Crystal record: Sn5C3Ge2 (I-4m2)

Sn5C3Ge2 was built from Si5C3Ge2 (I-4m2; itself made from SiC by substitution) by replacing Si by Sn.

How was it computed?
The geometry is from PBEsol (our DFT code, 420 eV cutoff) under symmetry constraints. Values from the hybrid HSE06 (our DFT code), the machine-learned potential PET-OMat-S and r2SCAN (our DFT code) follow a separate relaxation.

Computing times, on virtual CPUs of a shared AMD EPYC server
Method | k-points | One run
PBEsol (our DFT code) | 7×7×7 | 49 s on 1 CPU
r2SCAN (our DFT code) | 7×7×7 | 49 s on 1 CPU
MGGAC (VASP) | 7×7×7 | not given
HSE06 (our DFT code) | 7×7×7 | 66 s on 12 CPUs
HISS (our DFT code) | 7×7×7 | 51 s on 12 CPUs
PET-OMat-S | n/a | under 1 s on 1 CPU
One run is the wall time to compute the 10-atom cell from scratch, at fixed geometry with those k-points, plus any analysis of its bands, orbitals and charges, which differs between methods.

PBEsol: This metal's shear constants change too much with the k-mesh or smearing to give. The formation energy's elemental references include diamond-cubic C. HSE06 tends to make a metal's bands too wide and its moments too large, so a GGA is often nearer to measurement. The density of states is a broadened average over interpolated bands, and can be 20% or more from the value at the Fermi level itself.

What does the calculation predict?
Formation energy (eV/atom): PBEsol gives 0.658, HSE06 gives 0.703, PET-OMat-S gives 0.642, r2SCAN gives 0.639
Volume per atom (Å³): PBEsol gives 20.34, HSE06 gives 20.31, PET-OMat-S gives 21.17, r2SCAN gives 20.50
Bulk modulus (GPa): PBEsol gives 86, HSE06 gives 95, PET-OMat-S gives 76, r2SCAN gives 90
Density of states at E_F (states/eV per atom): PBEsol gives 0.17, HSE06 gives 0.05, r2SCAN gives 0.08
Highest phonon at Γ (cm⁻¹): PBEsol gives 522, HSE06 gives 556, PET-OMat-S gives 502, r2SCAN gives 532

It has no band gap in PBEsol, and the states at the Fermi level are mainly Ge p and Sn p. It has none in HSE06 or HISS either.

What is known of its stability?
At 0 K, PET-OMat-S finds no imaginary vibration in a supercell of 40 atoms. In PBEsol it is unstable against its elements.

Where are the atoms?
The crystal is tetragonal, I-4m2 (No. 119), with a = 3.846 Å, c = 27.493 Å. Its sites are C 4e (0, 0, 0.0842), 2b (0, 0, 1/2); Sn 4f (0, 1/2, 0.0421), 4f (1/2, 0, 0.1270), 2c (0, 1/2, 1/4); Ge 4e (0, 0, 0.3109).